Relaxed structures: Co2Al5

The amount of Fe in Co2Al5 was varied, by putting it in place of one Co atom in cells of 28 and 14 atoms. In each cell the atoms and the lattice relaxed.

Fe substituting for Co in Co2Al5 (C2/m), 12.5% Fe, relaxed in PBE (VASP):
28
Lattice="0.8063 3.6114 -6.0938 0.8063 -3.6114 -6.0938 -8.4842 0 -0.0604" pbc="T T T"
Al 0.404 0 -11.771
Fe -2.139 0 -10.844
Al -4.752 0 -10.099
Al -3.029 -1.793 -9.174
Al -7.271 0 -9.199
Al -3.029 1.793 -9.174
Al -5.555 -1.809 -8.277
Al -1.316 0 -8.251
Al -5.555 1.809 -8.277
Co 0.322 -1.803 -7.463
Co -3.937 0 -7.469
Co 0.322 1.803 -7.463
Al -6.473 0 -6.559
Al -2.245 -1.812 -6.527
Al -2.245 1.812 -6.527
Al -4.628 -1.82 -5.715
Al -0.38 0 -5.69
Al -4.628 1.82 -5.715
Co -7.188 -1.805 -4.787
Co -2.945 0 -4.754
Co -7.188 1.805 -4.787
Al -1.316 -1.808 -3.971
Al -5.557 0 -4.001
Al -1.316 1.808 -3.971
Al 0.401 0 -3.051
Al -2.115 0 -2.157
Co -4.729 0 -1.423
Al -7.308 0 -0.471

Fe substituting for Co in Co2Al5 (C2/m), 25% Fe, relaxed in PBE (VASP):
14
Lattice="-4.2477 1.8026 -0.0333 4.2487 5.4103 0.0323 0.8038 3.6074 -6.0911" pbc="T T T"
Al -0.397 7.207 -5.68
Al 3.86 9.024 -5.654
Fe 1.296 5.411 -4.719
Co 1.297 9.016 -4.724
Al -1.319 5.414 -3.98
Al 2.929 7.21 -3.937
Al 0.406 3.621 -3.053
Al 0.407 7.2 -3.048
Al -2.12 3.612 -2.159
Al 2.124 5.406 -2.12
Co -0.487 1.805 -1.391
Co -0.491 5.409 -1.346
Al -3.059 1.814 -0.439
Al 1.189 3.596 -0.395
